MoAu2 (Immm)

This crystal was modelled from MoPd2 (Immm) by replacing Pd by Au.

We optimised the atoms and lattice with plane-wave r2SCAN in our DFT code, keeping the symmetry. We then ran the hybrid HSE06 (our DFT code) on the result. For comparison we relaxed it with PBEsol (our DFT code).

Computing times, on virtual CPUs of a shared AMD EPYC server
Method | k-points | One run
r2SCAN (our DFT code) | 15×15×15 | 84 s on 1 CPU
r2SCAN (VASP) | 15×15×15 | not given
PBEsol (our DFT code) | 15×15×15 | 45 s on 1 CPU
r2SCAN-L (VASP) | 15×15×15 | not given
r2SCAN+D3(BJ) (our DFT code) | 15×15×15 | 49 s on 1 CPU
HSE06 (our DFT code) | 12×12×12 | 83 s on 8 CPUs
RPA@r2SCAN (VASP) | n/a | not given
PBEsol+DMFT (w2dynamics) | 12×12×12 | not given
One run is the wall time to compute the 3-atom cell from scratch, at fixed geometry with those k-points, plus any analysis of its bands, orbitals and charges, which differs between methods. The RPA's time for a cell covers about twenty starts of its program, on the primitive cell and several k-meshes, which count as one run. DMFT's k-points and times are for primitive cells, which can have fewer atoms, and one run covers its bands and all the iterations of its loop.

A machine-learned potential finds that this structure, once disturbed, distorts and gains at least 61 meV per atom. HSE06 tends to make a metal's bands too wide and its moments too large, so a GGA is often nearer to measurement. The density of states is a broadened average over interpolated bands, and can be 20% or more from the value at the Fermi level itself.

data_MoAu2
_symmetry_space_group_name_H-M 'Immm'
_symmetry_Int_Tables_number 71
_cell_length_a 2.793
_cell_length_b 4.178
_cell_length_c 8.521
_cell_angle_alpha 90
_cell_angle_beta 90
_cell_angle_gamma 90
loop_
_atom_site_label
_atom_site_fract_x
_atom_site_fract_y
_atom_site_fract_z
Mo1 0 0 0
Au1 0 0 0.3369

At 0 K, PBEsol finds no imaginary vibration at the zone centre. In r2SCAN it is unstable against its elements. The RPA's numerical error is about 5 meV per atom in a crystal with a clear gap and 15 in one without, or at times three times that, so it doesn't resolve smaller differences. In RPA@r2SCAN (VASP), at the r2SCAN geometry, this crystal's formation energy from the elements is 0.319 eV/atom.

Formation energy (eV/atom): r2SCAN gives 0.365, PBEsol gives 0.292
Volume per atom (Å³): r2SCAN gives 16.57, PBEsol gives 16.21
Bulk modulus (GPa): PBEsol gives 219
Density of states at E_F (states/eV per atom): r2SCAN gives 1.16, HSE06 gives 0.88, PBEsol gives 1.21
Shear modulus (GPa): PBEsol gives 54
Debye temperature from elasticity (K): PBEsol gives 240

It has no band gap in r2SCAN, and the states at the Fermi level are mainly Mo d. It has none in HSE06 either. The force field EAM disagrees on the shear modulus, giving 28 GPa. The machine-learned potential SevenNet-0 has no result, as its cell changes shape by over a third as it relaxes. Dynamical mean-field theory (PBEsol+DMFT in w2dynamics; U = 3.2 eV and J = 0.53 eV on Mo d) describes the paramagnet at 600 K. Such results depend on U and J. The paramagnet is a Fermi liquid. It has a mass enhancement of 1.4 and no large unscreened d moment.